Relaxed structures: HfVO4

A uniaxial stress strained HfVO4 along [001]. Positive strain is tensile. Indices refer to the conventional cell of the ordered crystal (Cmmm). On the tetragonal axes of the simpler crystal in which V and Hf aren't told apart, [001] is of the type <001>. The atoms and the rest of the lattice relaxed, so that the only stress is the imposed one.

HfVO4 (Cmmm), -0.5% uniaxial strain along [001], spin-polarized, relaxed in PBE (VASP):
{"group": "Cmmm", "cell": {"a": 6.59, "b": 6.668, "c": 3.105}, "sites": [["Hf", "2a", 0, 0, 0], ["O", "4h", 0.2072, 0, 0.5], ["O", "4i", 0, 0.315, 0], ["V", "2c", 0, 0.5, 0.5]]}

HfVO4 (Cmmm), -1% uniaxial strain along [001], spin-polarized, relaxed in PBE (VASP):
{"group": "Cmmm", "cell": {"a": 6.606, "b": 6.677, "c": 3.089}, "sites": [["Hf", "2a", 0, 0, 0], ["O", "4h", 0.2072, 0, 0.5], ["O", "4i", 0, 0.315, 0], ["V", "2c", 0, 0.5, 0.5]]}

HfVO4 (Cmmm), -1.5% uniaxial strain along [001], spin-polarized, relaxed in PBE (VASP):
{"group": "Cmmm", "cell": {"a": 6.622, "b": 6.686, "c": 3.074}, "sites": [["Hf", "2a", 0, 0, 0], ["O", "4h", 0.2073, 0, 0.5], ["O", "4i", 0, 0.315, 0], ["V", "2c", 0, 0.5, 0.5]]}

HfVO4 (Cmmm), -1.5% uniaxial strain along [001], other dimensions held, spin-polarized, relaxed in PBE (VASP):
{"group": "Cmmm", "cell": {"a": 6.574, "b": 6.659, "c": 3.074}, "sites": [["Hf", "2a", 0, 0, 0], ["O", "4h", 0.2077, 0, 0.5], ["O", "4i", 0, 0.3146, 0], ["V", "2c", 0, 0.5, 0.5]]}
